Relaxed structures: MoVS4

The amount of Br in MoVS4 was varied, by putting it in place of one S atom (site 4 of 4) in cells of 36 and 12 atoms. In each cell the atoms and the lattice relaxed.

Br substituting for S (site 4 of 4) in MoVS4 (P-3m1), 4.17% Br, spin-polarized, relaxed in PBE+D3(BJ):
{"group": "P31m", "cell": {"a": 5.451, "c": 23.595}, "sites": [["Br", "1a", 0, 0, 0.7045], ["Mo", "1a", 0, 0, 0.3723], ["Mo", "2b", "1/3", "2/3", 0.3724], ["Mo", "3c", 0, 0.3415, 0.6273], ["S", "1a", 0, 0, 0.0593], ["S", "1a", 0, 0, 0.1846], ["S", "1a", 0, 0, 0.563], ["S", "2b", "1/3", "2/3", 0.0593], ["S", "2b", "1/3", "2/3", 0.1846], ["S", "2b", "1/3", "2/3", 0.5601], ["S", "2b", "1/3", "2/3", 0.6944], ["S", "3c", 0, 0.3331, 0.4386], ["S", "3c", 0, 0.3331, 0.9392], ["S", "3c", 0, 0.3334, 0.3058], ["S", "3c", 0, 0.3347, 0.8147], ["V", "1a", 0, 0, 0.8772], ["V", "2b", "1/3", "2/3", 0.8774], ["V", "3c", 0, 0.3333, 0.1218]]}

Br substituting for S (site 4 of 4) in MoVS4 (P-3m1), 12.5% Br, spin-polarized, relaxed in PBE+D3(BJ):
12
Lattice="1.5753 -2.7284 0 1.5753 2.7284 0 0 0 24.0993" pbc="T T T"
S 1.575 0.909 1.5
V 1.575 -0.909 2.975
S 1.575 0.909 4.456
S 1.575 -0.909 7.317
Mo 1.575 0.909 8.883
S 1.575 -0.909 10.447
S 1.575 0.909 13.382
Mo 1.575 -0.909 14.921
Br 1.575 0.909 16.863
S 1.575 -0.909 19.81
V 1.575 0.909 21.287
S 1.575 -0.909 22.756
